Relaxed structures: TiSi3C4

Biaxial strain was applied to TiSi3C4 in the (001) plane. Positive strain is tensile. Indices refer to the conventional cell of the ordered crystal (Amm2). The atoms and the rest of the lattice relaxed, so that the only stress is the imposed one.

TiSi3C4 (Amm2), relaxed in mBEEF (VASP):
{"group": "Amm2", "cell": {"a": 3.124, "b": 6.296, "c": 8.893}, "sites": [["C", "2b", 0.5, 0, 0.5113], ["C", "2b", 0.5, 0, 0.9999], ["C", "4d", 0, 0.2388, 0.7449], ["Si", "2a", 0, 0, 0.874], ["Si", "4e", 0.5, 0.2495, 0.6252], ["Ti", "2a", 0, 0, 0.3745]]}

TiSi3C4 (Amm2), -2% biaxial strain in the (001) plane, relaxed in r2SCAN (VASP):
{"group": "Amm2", "cell": {"a": 3.07, "b": 6.189, "c": 9.068}, "sites": [["C", "2b", 0.5, 0, 0.512], ["C", "2b", 0.5, 0, 0.9996], ["C", "4d", 0, 0.2393, 0.7445], ["Si", "2a", 0, 0, 0.8742], ["Si", "4e", 0.5, 0.2499, 0.6251], ["Ti", "2a", 0, 0, 0.375]]}

TiSi3C4 (Amm2), -2% biaxial strain in the (001) plane, relaxed in PBEsol (VASP):
{"group": "Amm2", "cell": {"a": 3.064, "b": 6.182, "c": 9.066}, "sites": [["C", "2b", 0.5, 0, 0.5112], ["C", "2b", 0.5, 0, 0.9998], ["C", "4d", 0, 0.2397, 0.7448], ["Si", "2a", 0, 0, 0.8747], ["Si", "4e", 0.5, 0.2495, 0.125], ["Ti", "2a", 0, 0, 0.3747]]}

TiSi3C4 (Amm2), -2% biaxial strain in the (001) plane, relaxed in mBEEF (VASP):
{"group": "Amm2", "cell": {"a": 3.062, "b": 6.17, "c": 9.043}, "sites": [["C", "2b", 0.5, 0, 0.5119], ["C", "2b", 0.5, 0, 0.9995], ["C", "4d", 0, 0.2396, 0.7445], ["Si", "2a", 0, 0, 0.8741], ["Si", "4e", 0.5, 0.2498, 0.6251], ["Ti", "2a", 0, 0, 0.3753]]}

TiSi3C4 (Amm2), -1% biaxial strain in the (001) plane, relaxed in r2SCAN (VASP):
{"group": "Amm2", "cell": {"a": 3.101, "b": 6.252, "c": 8.995}, "sites": [["C", "2b", 0.5, 0, 0.5117], ["C", "2b", 0.5, 0, 0.9997], ["C", "4d", 0, 0.239, 0.7447], ["Si", "2a", 0, 0, 0.8741], ["Si", "4e", 0.5, 0.2498, 0.6252], ["Ti", "2a", 0, 0, 0.3748]]}

TiSi3C4 (Amm2), -1% biaxial strain in the (001) plane, relaxed in PBEsol (VASP):
{"group": "Amm2", "cell": {"a": 3.095, "b": 6.245, "c": 8.987}, "sites": [["C", "2b", 0.5, 0, 0.511], ["C", "2b", 0.5, 0, 0.9998], ["C", "4d", 0, 0.2395, 0.745], ["Si", "2a", 0, 0, 0.8745], ["Si", "4e", 0.5, 0.2495, 0.1251], ["Ti", "2a", 0, 0, 0.3745]]}

TiSi3C4 (Amm2), -1% biaxial strain in the (001) plane, relaxed in mBEEF (VASP):
{"group": "Amm2", "cell": {"a": 3.093, "b": 6.233, "c": 8.969}, "sites": [["C", "2b", 0.5, 0, 0.5117], ["C", "2b", 0.5, 0, 0.9996], ["C", "4d", 0, 0.2393, 0.7447], ["Si", "2a", 0, 0, 0.874], ["Si", "4e", 0.5, 0.2497, 0.6252], ["Ti", "2a", 0, 0, 0.375]]}

TiSi3C4 (Amm2), +1% biaxial strain in the (001) plane, relaxed in r2SCAN (VASP):
{"group": "Amm2", "cell": {"a": 3.164, "b": 6.378, "c": 8.843}, "sites": [["C", "2b", 0.5, 0, 0.0001], ["C", "2b", 0.5, 0, 0.511], ["C", "4d", 0, 0.2382, 0.7451], ["Si", "2a", 0, 0, 0.874], ["Si", "4e", 0.5, 0.2494, 0.6253], ["Ti", "2a", 0, 0, 0.3741]]}

TiSi3C4 (Amm2), +1% biaxial strain in the (001) plane, relaxed in PBEsol (VASP):
{"group": "Amm2", "cell": {"a": 3.158, "b": 6.371, "c": 8.823}, "sites": [["C", "2b", 0.5, 0, 0.0001], ["C", "2b", 0.5, 0, 0.5105], ["C", "4d", 0, 0.2388, 0.7455], ["Si", "2a", 0, 0, 0.8742], ["Si", "4e", 0.5, 0.2498, 0.1252], ["Ti", "2a", 0, 0, 0.3739]]}

TiSi3C4 (Amm2), +1% biaxial strain in the (001) plane, relaxed in mBEEF (VASP):
{"group": "Amm2", "cell": {"a": 3.156, "b": 6.359, "c": 8.818}, "sites": [["C", "2b", 0.5, 0, 0], ["C", "2b", 0.5, 0, 0.511], ["C", "4d", 0, 0.2384, 0.7451], ["Si", "2a", 0, 0, 0.8739], ["Si", "4e", 0.5, 0.2493, 0.6253], ["Ti", "2a", 0, 0, 0.3742]]}

TiSi3C4 (Amm2), +2% biaxial strain in the (001) plane, relaxed in r2SCAN (VASP):
{"group": "Amm2", "cell": {"a": 3.195, "b": 6.441, "c": 8.763}, "sites": [["C", "2b", 0.5, 0, 0.0004], ["C", "2b", 0.5, 0, 0.5106], ["C", "4d", 0, 0.2377, 0.7453], ["Si", "2a", 0, 0, 0.874], ["Si", "4e", 0.5, 0.2491, 0.6254], ["Ti", "2a", 0, 0, 0.3736]]}

TiSi3C4 (Amm2), +2% biaxial strain in the (001) plane, relaxed in PBEsol (VASP):
{"group": "Amm2", "cell": {"a": 3.189, "b": 6.434, "c": 8.737}, "sites": [["C", "2b", 0.5, 0, 0.0003], ["C", "2b", 0.5, 0, 0.5101], ["C", "4d", 0, 0.2384, 0.7457], ["Si", "2a", 0, 0, 0.8742], ["Si", "4e", 0.5, 0.2499, 0.1253], ["Ti", "2a", 0, 0, 0.3735]]}

TiSi3C4 (Amm2), +2% biaxial strain in the (001) plane, relaxed in mBEEF (VASP):
{"group": "Amm2", "cell": {"a": 3.187, "b": 6.422, "c": 8.742}, "sites": [["C", "2b", 0.5, 0, 0.0002], ["C", "2b", 0.5, 0, 0.5106], ["C", "4d", 0, 0.238, 0.7453], ["Si", "2a", 0, 0, 0.8738], ["Si", "4e", 0.5, 0.2492, 0.6253], ["Ti", "2a", 0, 0, 0.374]]}

TiSi3C4 (Amm2), +2% biaxial strain in the (001) plane, other dimensions held, relaxed in r2SCAN (VASP):
{"group": "Amm2", "cell": {"a": 3.195, "b": 6.441, "c": 8.92}, "sites": [["C", "2b", 0.5, 0, 0.0001], ["C", "2b", 0.5, 0, 0.5108], ["C", "4d", 0, 0.2384, 0.7452], ["Si", "2a", 0, 0, 0.8739], ["Si", "4e", 0.5, 0.249, 0.6253], ["Ti", "2a", 0, 0, 0.3742]]}

TiSi3C4 (Amm2), +2% biaxial strain in the (001) plane, other dimensions held, relaxed in PBEsol (VASP):
{"group": "Amm2", "cell": {"a": 3.189, "b": 6.434, "c": 8.906}, "sites": [["C", "2b", 0.5, 0, 0], ["C", "2b", 0.5, 0, 0.5102], ["C", "4d", 0, 0.239, 0.7456], ["Si", "2a", 0, 0, 0.8741], ["Si", "4e", 0.5, 0.2499, 0.6252], ["Ti", "2a", 0, 0, 0.374]]}

TiSi3C4 (Amm2), +2% biaxial strain in the (001) plane, other dimensions held, relaxed in mBEEF (VASP):
{"group": "Amm2", "cell": {"a": 3.187, "b": 6.422, "c": 8.893}, "sites": [["C", "2b", 0.5, 0, 0.5109], ["C", "2b", 0.5, 0, 0.9998], ["C", "4d", 0, 0.2387, 0.7452], ["Si", "2a", 0, 0, 0.8736], ["Si", "4e", 0.5, 0.249, 0.6253], ["Ti", "2a", 0, 0, 0.3747]]}
